Relaxed structures: Ni8Ge3Si5

In Ni8Ge3Si5, every Ni atom was replaced by Pd or Pt. Each began in the structure of Ni8Ge3Si5, and the atoms and the lattice relaxed within its symmetry.

Pt8Ge3Si5 (Cm), held on the lattice of Ni8Ge3Si5, relaxed in PBEsol (VASP):
{"group": "Cm", "cell": {"a": 11.231, "b": 6.724, "c": 5.216, "beta": 90.04}, "sites": [["Ge", "2a", 0.1681, 0, 0.8361], ["Ge", "2a", 0.3321, 0, 0.3338], ["Ge", "2a", 0.3344, 0.5, 0.3362], ["Pt", "2a", 0.033, 0.5, 0.4866], ["Pt", "2a", 0.0336, 0, 0.4817], ["Pt", "2a", 0.4683, 0, 0.9821], ["Pt", "2a", 0.4686, 0.5, 0.9815], ["Pt", "4b", 0.2142, 0.2532, 0.5168], ["Pt", "4b", 0.2837, 0.2558, 0.0113], ["Si", "2a", 0.1647, 0.5, 0.8341], ["Si", "4b", 0.0841, 0.2519, 0.1677], ["Si", "4b", 0.4166, 0.2506, 0.6681]]}
